Relaxed structures: Hf2Zr2TiN5

The amount of Ta in Hf2Zr2TiN5 was varied, by putting it in place of one Zr atom in cells of 30 and 20 atoms. In each cell the atoms and the lattice relaxed.

Ta substituting for Zr in Hf2Zr2TiN5 (R-3m), 16.7% Ta, relaxed in PBEsol (VASP):
30
Lattice="-0.001 5.4619 0.0011 4.7286 2.7301 0.0022 -1.5808 -0.9127 -12.8295" pbc="T T T"
Ti -0.007 1.82 -12.822
Ti -1.581 4.547 -12.822
Ti 1.573 4.55 -12.817
N -0.003 -0.002 -11.631
N 1.572 2.729 -11.63
N 3.148 5.459 -11.617
Hf 1.572 0.908 -10.369
Hf -0.003 3.64 -10.369
Hf 3.148 3.638 -10.368
N -0.027 1.832 -9.079
N 1.595 4.563 -9.078
N 3.148 7.253 -9.077
Zr -0.003 -0.002 -7.735
Zr 1.572 2.729 -7.734
Ta 3.149 5.46 -7.715
N -0.025 3.627 -6.447
N 3.15 3.665 -6.447
N 1.595 6.358 -6.447
Zr 0.002 1.817 -5.116
Zr 3.151 1.824 -5.115
Zr 1.571 4.549 -5.116
N -0.001 -0.001 -3.725
N 1.574 2.73 -3.724
N 3.151 5.461 -3.739
Hf -0.004 3.639 -2.449
Hf 3.151 3.643 -2.446
Hf 1.576 6.37 -2.446
N 0 1.82 -1.186
N 3.152 1.821 -1.185
N 1.573 4.55 -1.185

Ta substituting for Zr in Hf2Zr2TiN5 (R-3m), 25% Ta, relaxed in PBEsol (VASP):
20
Lattice="1.5757 2.7292 0 -1.5757 2.7292 0 0 1.8195 25.585" pbc="T T T"
Ti 0 5.458 0.061
N 0 3.639 1.264
Hf 0 1.819 2.514
N 0 5.458 3.813
Ta 0 3.639 5.087
N 0 1.819 6.286
Zr 0 5.458 7.63
N 0 3.639 9.005
Hf 0 1.819 10.297
N 0 5.458 11.555
Ti 0 3.639 12.749
N 0 1.819 13.941
Hf 0 5.458 15.204
N 0 3.639 16.483
Zr 0 1.819 17.878
N 0 5.458 19.2
Zr 0 3.639 20.519
N 0 1.819 21.916
Hf 0 5.458 23.196
N 0 3.639 24.458
